Relaxed structures: V3S4

In V3S4, one S atom in 16 (4-fold site) was replaced by P or Cl. All runs used one cell of 28 atoms, in which the atoms and the lattice relaxed.

P substituting for S (4-fold site) in V3S4 (P63/m), 1 in 16, relaxed in r2SCAN:
28
Lattice="0 0 6.4933 9.0889 0.014 0 -4.5323 7.8406 0" pbc="T T T"
S 6.151 0.39 0.812
V 3.883 0.955 0.812
P 1.844 2.318 0.812
V 6.325 2.922 0.812
V 3.457 4.024 0.812
S 5.687 5.146 0.812
S -0.002 5.236 0.812
S 4.554 2.626 2.439
S -1.11 2.715 2.432
V 1.136 3.829 2.431
S 2.732 5.516 2.439
S -1.612 7.448 2.441
V -1.781 4.931 2.468
V 0.644 6.927 2.472
S 6.186 0.423 4.058
V 3.918 0.918 4.058
S 1.821 2.321 4.058
V 6.345 2.942 4.058
V 3.399 4.009 4.058
S 5.647 5.15 4.058
S 0.001 5.226 4.058
V -1.781 4.931 5.649
V 0.644 6.927 5.645
S 4.554 2.626 5.678
S -1.11 2.715 5.684
V 1.136 3.829 5.686
S 2.732 5.516 5.678
S -1.612 7.448 5.676

P substituting for S (4-fold site) in V3S4 (P63/m), 1 in 16, relaxed in PBEsol:
28
Lattice="0 0 6.3826 8.9762 0.0077 0 -4.4814 7.7576 0" pbc="T T T"
S 6.103 0.401 0.798
V 3.839 0.941 0.798
P 1.821 2.265 0.798
V 6.234 2.878 0.798
V 3.422 3.976 0.798
S 5.591 5.092 0.798
S -0.003 5.179 0.798
S 4.493 2.59 2.394
S -1.081 2.685 2.392
V 1.096 3.796 2.396
V -1.746 4.895 2.416
S 2.688 5.475 2.397
V 0.64 6.833 2.416
S -1.61 7.351 2.399
S 6.116 0.425 3.989
V 3.86 0.931 3.989
S 1.805 2.277 3.989
V 6.243 2.881 3.989
V 3.378 3.958 3.989
S 5.561 5.085 3.989
S -0.001 5.174 3.989
S 4.493 2.59 5.585
S -1.081 2.685 5.586
V 1.096 3.796 5.583
V -1.746 4.895 5.562
S 2.688 5.475 5.581
V 0.64 6.833 5.562
S -1.61 7.351 5.579

P substituting for S (4-fold site) in V3S4 (P63/m), 1 in 16, relaxed in HSE06:
28
Lattice="0 0 6.3747 9.0756 0.0782 0 -4.4701 7.7525 0" pbc="T T T"
S 6.189 0.472 0.797
V 3.91 0.905 0.797
P 1.879 2.295 0.797
V 6.392 3.017 0.797
V 3.455 4.009 0.797
S 0.031 5.198 0.797
S 5.649 5.182 0.797
S 4.578 2.637 2.387
S -1.04 2.668 2.387
V 1.205 3.816 2.39
V -1.795 4.831 2.391
S 2.748 5.516 2.392
V 0.672 6.939 2.399
S -1.592 7.355 2.393
S 6.195 0.481 3.984
V 3.926 0.889 3.984
S 1.854 2.293 3.984
V 6.404 3.009 3.984
V 3.383 3.995 3.984
S 0.02 5.194 3.984
S 5.64 5.167 3.984
S 4.578 2.637 5.581
S -1.04 2.668 5.582
V 1.205 3.816 5.578
V -1.795 4.831 5.577
S 2.748 5.516 5.576
V 0.672 6.939 5.569
S -1.592 7.355 5.576

P substituting for S (4-fold site) in V3S4 (P63/m), 1 in 16, relaxed in HISS:
28
Lattice="0 0 6.3412 9.1017 0.0486 0 -4.5088 7.7925 0" pbc="T T T"
S 6.184 0.466 0.793
V 3.92 0.861 0.793
P 1.898 2.278 0.793
V 6.42 3.021 0.793
V 3.367 4.019 0.793
S 0.024 5.213 0.793
S 5.656 5.169 0.793
S 4.566 2.637 2.377
S -1.049 2.68 2.371
V 1.248 3.824 2.37
V -1.819 4.823 2.374
S 2.753 5.561 2.378
V 0.63 6.979 2.389
S -1.618 7.371 2.38
S 6.194 0.471 3.963
V 3.938 0.861 3.963
S 1.848 2.287 3.963
V 6.428 3.009 3.963
V 3.337 4.019 3.963
S 0.013 5.2 3.963
S 5.654 5.15 3.963
S 4.566 2.637 5.55
S 2.753 5.561 5.549
V 0.63 6.979 5.537
S -1.618 7.371 5.546
S -1.049 2.68 5.556
V 1.248 3.824 5.556
V -1.819 4.823 5.553

Cl substituting for S (4-fold site) in V3S4 (P63/m), 1 in 16, relaxed in r2SCAN:
28
Lattice="0 0 6.4447 9.0901 -0.0636 0 -4.5999 7.9768 0" pbc="T T T"
S 6.267 0.387 0.806
V 4.014 0.8 0.806
Cl 1.678 2.316 0.806
V 6.327 2.937 0.806
V 3.312 4.064 0.806
S 5.58 5.129 0.806
S -0.014 5.27 0.806
S 4.506 2.601 2.392
S -1.128 2.792 2.437
V -1.864 4.985 2.409
S 2.697 5.603 2.42
V 0.603 7.062 2.378
S -1.672 7.522 2.41
V 1.158 3.889 2.547
S 6.19 0.39 4.028
V 3.935 0.867 4.028
S 1.801 2.27 4.028
V 6.31 2.93 4.028
V 3.301 4.048 4.028
S 5.589 5.132 4.028
S -0.029 5.339 4.028
V 1.158 3.889 5.509
S -1.128 2.792 5.619
V -1.864 4.985 5.647
S 2.697 5.603 5.635
S -1.672 7.522 5.646
S 4.506 2.601 5.664
V 0.603 7.062 5.678

Cl substituting for S (4-fold site) in V3S4 (P63/m), 1 in 16, relaxed in PBEsol:
28
Lattice="0 0 6.3708 8.9627 -0.0456 0 -4.5207 7.8266 0" pbc="T T T"
S 6.163 0.391 0.796
V 3.934 0.843 0.796
Cl 1.665 2.271 0.796
V 6.22 2.858 0.796
V 3.314 3.982 0.796
S 5.504 5.05 0.796
S -0.001 5.166 0.796
S 4.451 2.568 2.368
S -1.099 2.727 2.408
V -1.805 4.925 2.381
S 2.672 5.519 2.393
V 0.621 6.889 2.366
S -1.639 7.384 2.382
V 1.11 3.834 2.499
S 6.11 0.397 3.982
V 3.865 0.898 3.982
S 1.785 2.239 3.982
V 6.204 2.859 3.982
V 3.314 3.982 3.982
S 5.514 5.063 3.982
S -0.026 5.241 3.982
V 1.11 3.834 5.464
S 4.451 2.568 5.595
S -1.099 2.727 5.555
V -1.805 4.925 5.582
S 2.672 5.519 5.571
V 0.621 6.889 5.598
S -1.639 7.384 5.582

Cl substituting for S (4-fold site) in V3S4 (P63/m), 1 in 16, relaxed in HSE06:
28
Lattice="0 0 6.3402 9.0938 -0.0654 0 -4.6037 7.9444 0" pbc="T T T"
S 6.266 0.398 0.793
V 4.02 0.777 0.793
Cl 1.682 2.284 0.793
V 6.368 2.963 0.793
V 3.257 4.047 0.793
S 5.55 5.109 0.793
S -0.023 5.255 0.793
S 4.517 2.59 2.355
S -1.097 2.777 2.4
V -1.896 4.928 2.368
S 2.681 5.592 2.384
V 0.576 7.066 2.359
S -1.686 7.474 2.371
V 1.202 3.864 2.508
S 6.219 0.41 3.963
V 3.97 0.822 3.963
S 1.826 2.238 3.963
V 6.344 2.963 3.963
V 3.264 4.025 3.963
S 5.563 5.12 3.963
S -0.036 5.315 3.963
V 1.202 3.864 5.417
S -1.097 2.777 5.525
S 2.681 5.592 5.541
S 4.517 2.59 5.57
V -1.896 4.928 5.557
V 0.576 7.066 5.566
S -1.686 7.474 5.554

Cl substituting for S (4-fold site) in V3S4 (P63/m), 1 in 16, relaxed in HISS:
28
Lattice="0 0 6.3311 9.0836 -0.0694 0 -4.6019 7.9575 0" pbc="T T T"
S 6.256 0.392 0.791
V 4.027 0.76 0.791
Cl 1.66 2.29 0.791
V 6.362 2.985 0.791
V 3.241 4.052 0.791
S 5.562 5.117 0.791
S -0.026 5.257 0.791
S 4.514 2.593 2.349
V 0.557 7.095 2.35
S -1.108 2.782 2.401
V -1.892 4.919 2.373
S 2.671 5.587 2.385
S -1.686 7.49 2.367
V 1.214 3.868 2.535
S 6.207 0.4 3.957
V 3.975 0.801 3.957
S 1.839 2.244 3.957
V 6.335 2.985 3.957
V 3.245 4.026 3.957
S 5.564 5.127 3.957
S -0.042 5.329 3.957
V 1.214 3.868 5.379
S -1.108 2.782 5.513
V -1.892 4.919 5.541
S 2.671 5.587 5.529
S -1.686 7.49 5.547
S 4.514 2.593 5.565
V 0.557 7.095 5.564
